Relaxed structures: MgZrIn6

In MgZrIn6, every Mg atom was replaced by Li, Al or Sc. Each began in the structure of MgZrIn6, and the atoms and the lattice relaxed within its symmetry.

MgZrIn6 (P4/mmm), relaxed in LDA (VASP):
{"group": "P4/mmm", "cell": {"a": 6.355, "c": 4.313}, "sites": [["In", "2f", 0, 0.5, 0], ["In", "4k", 0.2486, 0.2486, 0.5], ["Mg", "1a", 0, 0, 0], ["Zr", "1c", 0.5, 0.5, 0]]}

LiZrIn6 (P4/mmm), relaxed in PBEsol (our DFT code):
{"group": "P4/mmm", "cell": {"a": 6.304, "c": 4.396}, "sites": [["In", "2f", 0, 0.5, 0], ["In", "4k", 0.247, 0.247, 0.5], ["Li", "1a", 0, 0, 0], ["Zr", "1c", 0.5, 0.5, 0]]}

LiZrIn6 (P4/mmm), relaxed in LDA (VASP):
{"group": "P4/mmm", "cell": {"a": 6.236, "c": 4.343}, "sites": [["In", "2f", 0, 0.5, 0], ["In", "4k", 0.2465, 0.2465, 0.5], ["Li", "1a", 0, 0, 0], ["Zr", "1c", 0.5, 0.5, 0]]}

AlZrIn6 (P4/mmm), relaxed in PBEsol (our DFT code):
{"group": "P4/mmm", "cell": {"a": 6.458, "c": 4.286}, "sites": [["Al", "1a", 0, 0, 0], ["In", "2f", 0, 0.5, 0], ["In", "4k", 0.2473, 0.2473, 0.5], ["Zr", "1c", 0.5, 0.5, 0]]}

AlZrIn6 (P4/mmm), relaxed in LDA (VASP):
{"group": "P4/mmm", "cell": {"a": 6.396, "c": 4.242}, "sites": [["Al", "1a", 0, 0, 0], ["In", "2f", 0, 0.5, 0], ["In", "4k", 0.2473, 0.2473, 0.5], ["Zr", "1c", 0.5, 0.5, 0]]}

ScZrIn6 (P4/mmm), relaxed in PBEsol (our DFT code):
{"group": "P4/mmm", "cell": {"a": 6.276, "c": 4.443}, "sites": [["In", "2f", 0, 0.5, 0], ["In", "4k", 0.2491, 0.2491, 0.5], ["Sc", "1a", 0, 0, 0], ["Zr", "1c", 0.5, 0.5, 0]]}

ScZrIn6 (P4/mmm), relaxed in LDA (VASP):
{"group": "P4/mmm", "cell": {"a": 6.205, "c": 4.399}, "sites": [["In", "2f", 0, 0.5, 0], ["In", "4k", 0.2487, 0.2487, 0.5], ["Sc", "1a", 0, 0, 0], ["Zr", "1c", 0.5, 0.5, 0]]}

AlZrIn6 (P4/mmm), held on the lattice of MgZrIn6, relaxed in r2SCAN (our DFT code):
{"group": "P4/mmm", "cell": {"a": 6.467, "c": 4.402}, "sites": [["Al", "1a", 0, 0, 0], ["In", "2f", 0, 0.5, 0], ["In", "4k", 0.2469, 0.2469, 0.5], ["Zr", "1c", 0.5, 0.5, 0]]}

AlZrIn6 (P4/mmm), held on the lattice of MgZrIn6, relaxed in PBEsol (our DFT code):
{"group": "P4/mmm", "cell": {"a": 6.425, "c": 4.364}, "sites": [["Al", "1a", 0, 0, 0], ["In", "2f", 0, 0.5, 0], ["In", "4k", 0.2476, 0.2476, 0.5], ["Zr", "1c", 0.5, 0.5, 0]]}

AlZrIn6 (P4/mmm), held on the lattice of MgZrIn6, relaxed in LDA (VASP):
{"group": "P4/mmm", "cell": {"a": 6.355, "c": 4.313}, "sites": [["Al", "1a", 0, 0, 0], ["In", "2f", 0, 0.5, 0], ["In", "4k", 0.2475, 0.2475, 0.5], ["Zr", "1c", 0.5, 0.5, 0]]}
